Sn5PbTe6 (P-31m)

This crystal was modelled from PbTe (Pnma) by replacing 83.3% of the Pb by Sn in an ordered pattern.

Our DFT code relaxed the cell in r2SCAN, with our DFT code's soft PAW datasets, plane waves to 500 eV, Gaussian smearing of 0.1 eV. A copy was also relaxed with the hybrid HSE06 (our DFT code) and PBEsol (our DFT code).

Computing times, on virtual CPUs of a shared AMD EPYC server
Method | k-points | One run
r2SCAN (our DFT code) | 5×5×4 | 81 s on 1 CPU
PBEsol (our DFT code) | 5×5×4 | 54 s on 1 CPU
LAK (VASP) | 5×5×4 | not given
HSE06 (our DFT code) | 5×5×4 | 62 s on 8 CPUs
HSE03 (our DFT code) | 5×5×4 | 54 s on 8 CPUs
One run is the wall time to compute the 12-atom cell from scratch, at fixed geometry with those k-points, plus any analysis of its bands, orbitals and charges, which differs between methods.

HSE06 tends to make a metal's bands too wide and its moments too large, so a GGA is often nearer to measurement. The density of states is a broadened average over interpolated bands, and can be 20% or more from the value at the Fermi level itself.

Property | Method and value
Formation energy (eV/atom) | r2SCAN gives −0.243, HSE06 gives −0.246, PBEsol gives −0.251
Volume per atom (Å³) | r2SCAN gives 33.37, HSE06 gives 33.16, PBEsol gives 31.99
Bulk modulus (GPa) | HSE06 gives 41, PBEsol gives 42
Density of states within 0.4 eV of E_F (states/eV per atom) | r2SCAN gives 0.18, HSE06 gives 0.14, PBEsol gives 0.22
Shear modulus (GPa) | HSE06 gives 21, PBEsol gives 19

It has no band gap in r2SCAN, and the states at the Fermi level are mainly Sn p and Te p. It has none in HSE06 or HSE03 either. LAK in the program VASP disagrees on the volume per atom, giving 36.05 Å³.

The polar vibrations of monochalcogenides of Ge, Sn or Pb are sensitive to the pseudopotential, the basis and, with a narrow gap or none, the k-mesh. Under one functional, two programs can differ on them by tens of cm⁻¹, and even on whether the cell is stable, so a difference between methods needn't come from the functional. At 0 K, r2SCAN finds it unstable, with imaginary vibration at the zone centre (down to 58i cm⁻¹), though PBEsol finds no imaginary vibration at the zone centre.

data_Sn5PbTe6
_symmetry_space_group_name_H-M 'P-31m'
_symmetry_Int_Tables_number 162
_cell_length_a 7.667
_cell_length_b 7.667
_cell_length_c 7.866
_cell_angle_alpha 90
_cell_angle_beta 90
_cell_angle_gamma 120
loop_
_atom_site_label
_atom_site_fract_x
_atom_site_fract_y
_atom_site_fract_z
Te1 0 0.6616 0.2476
Sn1 0.3333 0.6667 0
Sn2 0 0 0
Sn3 0.3333 0.6667 0.5
Pb1 0 0 0.5